Orthorhombic NdIrInAlGa3 from first principles

NdIrInAlGa3 was modelled from YIrInGa4 (P4/mmm) by replacing Y by Nd, then replacing 25% of the Ga by Al in an ordered pattern.

How was it computed?
PBEsol: plane-wave DFT (VASP), gave the structure
SevenNet-l3i5: machine-learned potential, relaxed for itself

Computing times, on virtual CPUs of a shared Intel Xeon server
Method | k-points | One run
PBEsol (VASP) | 6×6×6 | 8 min on 16 CPUs
r2SCAN (VASP) | 6×6×6 | 67 min on 16 CPUs
SevenNet-l3i5 | n/a | under 1 s on 1 CPU
One run is the wall time to compute the 14-atom cell from scratch, at fixed geometry with those k-points, plus any analysis of its bands, orbitals and charges, which differs between methods.

PBEsol: Without U the 4f levels lie too near the Fermi level. Bulk NdIrInAlGa3 was computed with parallel spins. At its relaxed geometry under PBEsol, one antiparallel start ends about 60 meV per magnetic atom lower, so the moment, gap and stability given are not the ground state's. The k-mesh alone can make changes of about 3% in the density of states, so its trend here is hardly resolved.

What does the calculation predict?
Formation energy (eV/atom): PBEsol gives −0.582, SevenNet-l3i5 gives −0.553
Spin moment per atom (μB): PBEsol gives 0.48
Volume per atom (Å³): PBEsol gives 19.03, SevenNet-l3i5 gives 20.04
Bulk modulus (GPa): SevenNet-l3i5 gives 88

It has no band gap in PBEsol, and the states at the Fermi level are mainly Nd f.

What is known of its stability?
At 0 K, SevenNet-l3i5 finds no imaginary vibration in a supercell of 56 atoms.

Where are the atoms?
The crystal is orthorhombic (Fmmm). Its primitive cell in POSCAR format:
NdIrInAlGa3
1.0
-4.4008 4.4062 0
-4.4008 -4.4062 0
4.4008 0 6.8703
Al Ga Nd In Ir
2 6 2 2 2
Direct
0.4077 0.9077 0.3155
0.0923 0.5923 0.6845
0.9016 0.4016 0.3032
0.5984 0.0984 0.6968
0.9036 0.9036 0.3071
0.4036 0.4036 0.3071
0.0964 0.0964 0.6929
0.5964 0.5964 0.6929
0.9968 0.0032 0
0.5032 0.4968 0
0.0037 0.5037 0
0.4963 0.9963 0
0.25 0.25 0.5
0.75 0.75 0.5